In3B3N4Sb2 (Amm2)

This crystal was modelled from Ga3B3N4As2 (Amm2; itself made from BN by substitution) by replacing Ga by In, then replacing As by Sb.

How was it computed?
The geometry is from r2SCAN+D3(BJ) (VASP, 520 eV cutoff) under symmetry constraints. Values from rev-vdW-DF2 (VASP) follow a separate relaxation.

Computing times, on virtual CPUs of a shared Intel Xeon server
Method | k-points | One run
r2SCAN+D3(BJ) (VASP) | 11×11×6 | not given
r2SCAN+D3(BJ) (GPAW) | 11×11×6 | 85 min on 8 CPUs
rev-vdW-DF2 (VASP) | 11×11×6 | not given
One run is the wall time to compute the 12-atom cell from scratch, at fixed geometry with those k-points, plus any analysis of its bands, orbitals and charges, which differs between methods.

A machine-learned potential finds that this structure, once disturbed, distorts and gains at least 221 meV per atom. The density of states is a broadened average over interpolated bands, and can be 20% or more from the value at the Fermi level itself.

What does the calculation predict?
Formation energy (eV/atom): r2SCAN+D3(BJ) gives 0.093, rev-vdW-DF2 gives 0.128
Volume per atom (Å³): r2SCAN+D3(BJ) gives 18.48, rev-vdW-DF2 gives 18.21
Density of states within 0.4 eV of E_F (states/eV per atom): r2SCAN+D3(BJ) gives 0.15, rev-vdW-DF2 gives 0.19

It has no band gap in r2SCAN+D3(BJ).

What is known of its stability?
In r2SCAN+D3(BJ) it is unstable against its elements.

Where are the atoms?
data_In3B3N4Sb2
_symmetry_space_group_name_H-M 'Amm2'
_symmetry_Int_Tables_number 38
_cell_length_a 6.126
_cell_length_b 2.951
_cell_length_c 24.535
_cell_angle_alpha 90
_cell_angle_beta 90
_cell_angle_gamma 90
loop_
_atom_site_label
_atom_site_fract_x
_atom_site_fract_y
_atom_site_fract_z
B1 0 0 0.9601
B2 0.5 0 0.2339
B3 0.5 0 0.8209
N1 0 0 0.0173
N2 0.5 0 0.2893
N3 0 0 0.4325
N4 0.5 0 0.8757
In1 0 0 0.5724
In2 0 0 0.3436
In3 0.5 0 0.4385
Sb1 0.5 0 0.6652
Sb2 0 0 0.6841